Trigonal Ga3AlSe6 from first principles

This crystal was derived from Ga3AlO6 (R3; itself made from Ga2O3 by substitution) by replacing O by Se.

How was it computed?
The geometry is from PBEsol (VASP, 520 eV cutoff) under symmetry constraints. Values from r2SCAN (VASP) follow a separate relaxation.

Computing times, on virtual CPUs of a shared server
Method | k-points | One run
PBEsol (VASP) | 5×5×5 | 2.6 min on 1 CPU
r2SCAN (VASP) | 5×5×5 | 2.4 min on 6 CPUs
One run is the wall time to compute the 10-atom cell from scratch, at fixed geometry with those k-points, plus any analysis of its bands, orbitals and charges, which differs between methods.

Where are the atoms?
Trigonal, R3 (No. 146, hexagonal axes), with a = 6.463 Å, c = 17.471 Å
Se 9b (0.6646, 0.0338, 0.0826), 9b (0.0074, 0.3066, 0.2494)
Al 3a (0, 0, 0.6509)
Ga 3a (0, 0, 0.8573), 3a (0, 0, 0.1446), 3a (0, 0, 0.3512)

Al has 6 Se at 2.52 to 2.58 Å; Ga has 6 Se at 2.51 to 2.70 Å.

What does the calculation predict?
Formation energy (eV/atom): PBEsol gives −0.512, r2SCAN gives −0.592
Volume per atom (Å³): PBEsol gives 21.07, r2SCAN gives 21.29
Bulk modulus (GPa): PBEsol gives 75
Shear modulus (GPa): PBEsol gives 24
Debye temperature from elasticity (K): PBEsol gives 253
Highest TO phonon at Γ (cm⁻¹): PBEsol gives 284

It has no band gap in PBEsol. The machine-learned potential MACE-MPA-0 has no result, as it relaxes the crystal to another structure.

What is known of its stability?
At 0 K, PBEsol finds no imaginary vibration at the zone centre.